Computed properties of Zn8Se4Te3S (R3m)

Zn8Se4Te3S was derived from Zn2SeTe (R3m; itself made from ZnTe by substitution) by rearranging the Se and Te atoms into a pattern of space group R3m, then replacing 25% of the Te by S in an ordered pattern.

The geometry is from HSE06 (VASP, 450 eV cutoff) under symmetry constraints. Values from r2SCAN (VASP) and the machine-learned potential SevenNet-0+D3(BJ) follow a separate relaxation.

Computing times, on virtual CPUs of a shared Intel Xeon server
Method | k-points | One run
HSE06 (VASP) | 2×2×2 | 4.1 min on 12 CPUs
r2SCAN (VASP) | 4×4×4 | 7.4 min on 8 CPUs
B1WC (VASP) | 2×2×2 | 2.9 min on 8 CPUs
SevenNet-0+D3(BJ) | n/a | under 1 s on 1 CPU
One run is the wall time to compute the 16-atom cell from scratch, at fixed geometry with those k-points, plus any analysis of its bands, orbitals and charges, which differs between methods. Semilocal runs correct the energies, forces and stresses of HSE06 (VASP) for a coarse k-mesh, and a single run's time leaves them out.

Spin-orbit coupling is left out of the properties listed below, though the crystal holds Te. The formation energy's elemental references include the S8 molecule. The HSE06 k-mesh is coarse, which can put its gap about 0.05 eV off.

The crystal is trigonal, R3m (No. 160, hexagonal axes), with a = 8.253 Å, c = 20.218 Å. Its sites are Zn 3a (0, 0, 0.2442), 9b (0.0225, 0.5113, 0.2480), 3a (0, 0, 0.7477), 9b (0.1678, 0.3356, 0.0881); S 3a (0, 0, 0.6254); Te 9b (0.3346, 0.1673, 0.2918); Se 9b (0.5002, 0.0005, 0.1252), 3a (0, 0, 0.1237).

Property | HSE06 | r2SCAN | SevenNet-0+D3(BJ)
Band gap (eV) | 1.65 | 1.19 | n/a
Formation energy (eV/atom) | −0.747 | −0.720 | −0.565
Volume per atom (Å³) | 24.85 | 24.44 | 24.32
Bulk modulus (GPa) | n/a | n/a | 59
Harmonic-mean electron mass (m_e) | n/a | 0.135 | n/a

In HSE06 the gap is direct in this ordered cell. PBEsol in the program VASP disagrees on the band gap, giving 0.64 eV. The force field Stillinger-Weber disagrees on the bulk modulus, giving 81 GPa.

At 0 K, SevenNet-0+D3(BJ) finds no imaginary vibration at the zone centre. Its HSE06 energy of mixing from Zn2SeTe and Zn2SeS in the R3m structure is +12 meV/atom.